Relaxed structures: BaPd2SbBi

The amount of Au in BaPd2SbBi was varied, by putting it in place of one Pd atom (site 1 of 4) in cells of 20 and 10 atoms. In each cell the atoms and the lattice relaxed.

Au substituting for Pd (site 1 of 4) in BaPd2SbBi (Pmm2), 12.5% Au, relaxed in PBE:
20
Lattice="4.8822 4.8965 0 4.8822 -4.8965 0 -4.8822 0 -11.0042" pbc="T T T"
Pd 2.441 -2.448 -10.921
Pd 0 0 -10.93
Au 4.882 0 -10.907
Pd 2.441 2.448 -10.921
Sb -2.383 0 -9.614
Sb 2.383 0 -9.614
Ba 0 -2.465 -8.339
Ba 0 2.465 -8.339
Pd -2.448 0 -6.916
Pd 2.448 0 -6.916
Sb 2.441 -2.448 -5.525
Bi 0 0 -5.536
Bi 4.882 0 -5.512
Sb 2.441 2.448 -5.525
Pd 4.882 -2.455 -4.199
Pd 4.882 2.455 -4.199
Ba 2.412 0 -2.66
Ba 7.353 0 -2.66
Bi 4.882 -2.388 -1.409
Bi 4.882 2.388 -1.409

Au substituting for Pd (site 1 of 4) in BaPd2SbBi (Pmm2), 25% Au, relaxed in PBE:
10
Lattice="4.8973 0 0 0 4.9169 0 0 0 11.0409" pbc="T T T"
Au 0 0 0.087
Pd 2.449 2.458 0.088
Sb 2.449 0 1.434
Ba 0 2.458 2.679
Pd 2.449 0 4.126
Bi 0 0 5.499
Sb 2.449 2.458 5.492
Pd 0 2.458 6.802
Ba 2.449 0 8.367
Bi 0 2.458 9.589
